Relaxed structures: Fe5Pt4Mn

In Fe5Pt4Mn, every Fe atom was replaced by Al, Mo or Ru. Each began in the structure of Fe5Pt4Mn, and the atoms and the lattice relaxed within its symmetry.

Fe5Pt4Mn (P4/mmm), spin-polarized, relaxed in PBEsol:
{"group": "P4/mmm", "cell": {"a": 2.687, "c": 18.236}, "sites": [["Fe", "1a", 0, 0, 0], ["Fe", "2g", 0, 0, 0.2039], ["Fe", "2g", 0, 0, 0.4068], ["Mn", "1d", 0.5, 0.5, 0.5], ["Pt", "2h", 0.5, 0.5, 0.1019], ["Pt", "2h", 0.5, 0.5, 0.3073]]}

Mo5Pt4Mn (P4/mmm), relaxed in HSE06:
{"group": "P4/mmm", "cell": {"a": 2.702, "c": 19.894}, "sites": [["Mn", "1d", 0.5, 0.5, 0.5], ["Mo", "1a", 0, 0, 0], ["Mo", "2g", 0, 0, 0.2079], ["Mo", "2g", 0, 0, 0.4172], ["Pt", "2h", 0.5, 0.5, 0.1032], ["Pt", "2h", 0.5, 0.5, 0.3081]]}

Ru5Pt4Mn (P4/mmm), not the ground state, relaxed in HSE06 (doubtful):
{"group": "P4/mmm", "cell": {"a": 2.67, "c": 19.141}, "sites": [["Mn", "1d", 0.5, 0.5, 0.5], ["Pt", "2h", 0.5, 0.5, 0.103], ["Pt", "2h", 0.5, 0.5, 0.3072], ["Ru", "1a", 0, 0, 0], ["Ru", "2g", 0, 0, 0.2055], ["Ru", "2g", 0, 0, 0.4143]]}

Ru5Pt4Mn (P4/mmm), held on the lattice of Fe5Pt4Mn, relaxed in PBEsol:
{"group": "P4/mmm", "cell": {"a": 2.687, "c": 18.236}, "sites": [["Mn", "1d", 0.5, 0.5, 0.5], ["Pt", "2h", 0.5, 0.5, 0.1026], ["Pt", "2h", 0.5, 0.5, 0.307], ["Ru", "1a", 0, 0, 0], ["Ru", "2g", 0, 0, 0.2051], ["Ru", "2g", 0, 0, 0.413]]}

Ru5Pt4Mn (P4/mmm), held on the lattice of Fe5Pt4Mn, relaxed in HSE06:
{"group": "P4/mmm", "cell": {"a": 2.759, "c": 18.711}, "sites": [["Mn", "1d", 0.5, 0.5, 0.5], ["Pt", "2h", 0.5, 0.5, 0.1027], ["Pt", "2h", 0.5, 0.5, 0.3068], ["Ru", "1a", 0, 0, 0], ["Ru", "2g", 0, 0, 0.2052], ["Ru", "2g", 0, 0, 0.4146]]}
